Relaxed structures: Mn2Fe3Ni3

One point defect at a time was put into Mn2Fe3Ni3: Mn vacancy (next to 4 Fe and 8 Ni); Ni vacancy (next to 4 Fe, 4 Mn and 4 Ni). The perfect cell has 32 atoms. Its lattice was held, and the atoms relaxed.

A neutral Mn vacancy (next to 4 Fe and 8 Ni) in Mn2Fe3Ni3 (P4mm), 32-atom cell, spin-polarized, relaxed in r2SCAN:
{"group": "I4mm", "cell": {"a": 7.205, "c": 14.764}, "sites": [["Fe", "8c", 0.2493, 0.2493, 0.4989], ["Fe", "8d", 0, 0.2471, 0.1297], ["Fe", "8d", 0, 0.2538, 0.625], ["Mn", "2a", 0, 0, 0.4913], ["Mn", "2a", 0, 0, 0.7589], ["Mn", "2a", 0, 0, 0.994], ["Mn", "4b", 0, 0.5, 0.2614], ["Mn", "4b", 0, 0.5, 0.4879], ["Ni", "8c", 0.2488, 0.2488, 0.2533], ["Ni", "8d", 0, 0.2417, 0.3706], ["Ni", "8d", 0, 0.2484, 0.8748]]}

A neutral Mn vacancy (next to 4 Fe and 8 Ni) in Mn2Fe3Ni3 (P4mm), 32-atom cell, spin-polarized, relaxed in PBEsol (doubtful):
{"group": "I4mm", "cell": {"a": 6.968, "c": 13.977}, "sites": [["Fe", "8c", 0.2492, 0.2492, 0.5016], ["Fe", "8d", 0, 0.2455, 0.1272], ["Fe", "8d", 0, 0.249, 0.624], ["Mn", "2a", 0, 0, 0.4985], ["Mn", "2a", 0, 0, 0.7491], ["Mn", "2a", 0, 0, 0.9982], ["Mn", "4b", 0, 0.5, 0.2482], ["Mn", "4b", 0, 0.5, 0.4996], ["Ni", "8c", 0.2483, 0.2483, 0.2496], ["Ni", "8d", 0, 0.2486, 0.3746], ["Ni", "8d", 0, 0.251, 0.8756]]}

A neutral Ni vacancy (next to 4 Fe, 4 Mn and 4 Ni) in Mn2Fe3Ni3 (P4mm), 32-atom cell, spin-polarized, relaxed in r2SCAN:
{"group": "I4mm", "cell": {"a": 7.205, "c": 14.764}, "sites": [["Fe", "2a", 0, 0, 0.2501], ["Fe", "2a", 0, 0, 0.747], ["Fe", "4b", 0, 0.5, 0.2451], ["Fe", "8d", 0, 0.2501, 0.8751], ["Fe", "8d", 0, 0.2512, 0.3744], ["Mn", "8c", 0.2467, 0.2467, 0.5107], ["Mn", "8c", 0.2497, 0.2497, 0.241], ["Ni", "2a", 0, 0, 0.0019], ["Ni", "4b", 0, 0.5, 0.0036], ["Ni", "8d", 0, 0.2482, 0.1242], ["Ni", "8d", 0, 0.2513, 0.6258]]}

A neutral Ni vacancy (next to 4 Fe, 4 Mn and 4 Ni) in Mn2Fe3Ni3 (P4mm), 32-atom cell, spin-polarized, relaxed in PBEsol (doubtful):
{"group": "I4mm", "cell": {"a": 6.968, "c": 13.977}, "sites": [["Fe", "2a", 0, 0, 0.2537], ["Fe", "2a", 0, 0, 0.7522], ["Fe", "4b", 0, 0.5, 0.253], ["Fe", "8d", 0, 0.2491, 0.3738], ["Fe", "8d", 0, 0.2492, 0.8744], ["Mn", "8c", 0.2431, 0.2431, 0.4987], ["Mn", "8c", 0.2496, 0.2496, 0.75], ["Ni", "2a", 0, 0, 0.9996], ["Ni", "4b", 0, 0.5, 0.499], ["Ni", "8d", 0, 0.2486, 0.6255], ["Ni", "8d", 0, 0.2504, 0.1254]]}
